Relaxed structures: Fe7Co

Shear strain was applied to Fe7Co between [010] and [001]. The strain is the decrease of the right angle between them, in hundredths of a radian. Indices refer to the conventional cell of the ordered crystal (Cmmm). On the cubic axes of the simpler crystal in which Fe and Co aren't told apart, [001] is of the type <110> and [010] is of the type <110>. Only the atoms relaxed in the strained cells.

Fe7Co (Cmmm), spin-polarized, relaxed in PBE (Quantum ESPRESSO):
{"group": "Cmmm", "cell": {"a": 2.84, "b": 4.027, "c": 16.085}, "sites": [["Co", "2a", 0, 0, 0], ["Fe", "2d", 0, 0, 0.5], ["Fe", "4k", 0, 0, 0.2501], ["Fe", "4l", 0, 0.5, 0.1243], ["Fe", "4l", 0, 0.5, 0.3755]]}

Fe7Co (Cmmm), +1.2% shear strain between [010] and [001], spin-polarized, relaxed in PBE (Quantum ESPRESSO):
{"group": "C2/m", "cell": {"a": 4.027, "b": 2.84, "c": 16.084, "beta": 90.69}, "sites": [["Co", "2a", 0, 0, 0], ["Fe", "2c", 0, 0, 0.5], ["Fe", "4i", 0.0002, 0.5, 0.3754], ["Fe", "4i", 0.0004, 0, 0.25], ["Fe", "4i", 0.0006, 0.5, 0.1242]]}

Fe7Co (Cmmm), +2.4% shear strain between [010] and [001], spin-polarized, relaxed in PBE (Quantum ESPRESSO):
{"group": "C2/m", "cell": {"a": 4.027, "b": 2.84, "c": 16.085, "beta": 91.38}, "sites": [["Co", "2a", 0, 0, 0], ["Fe", "2c", 0, 0, 0.5], ["Fe", "4i", 0.0004, 0.5, 0.3753], ["Fe", "4i", 0.0009, 0, 0.2499], ["Fe", "4i", 0.0013, 0.5, 0.1242]]}

Fe7Co (Cmmm), +3.6% shear strain between [010] and [001], spin-polarized, relaxed in PBE (Quantum ESPRESSO):
{"group": "C2/m", "cell": {"a": 4.028, "b": 2.84, "c": 16.087, "beta": 92.06}, "sites": [["Co", "2a", 0, 0, 0], ["Fe", "2c", 0, 0, 0.5], ["Fe", "4i", 0.0007, 0.5, 0.3753], ["Fe", "4i", 0.0014, 0, 0.2499], ["Fe", "4i", 0.0019, 0.5, 0.1242]]}
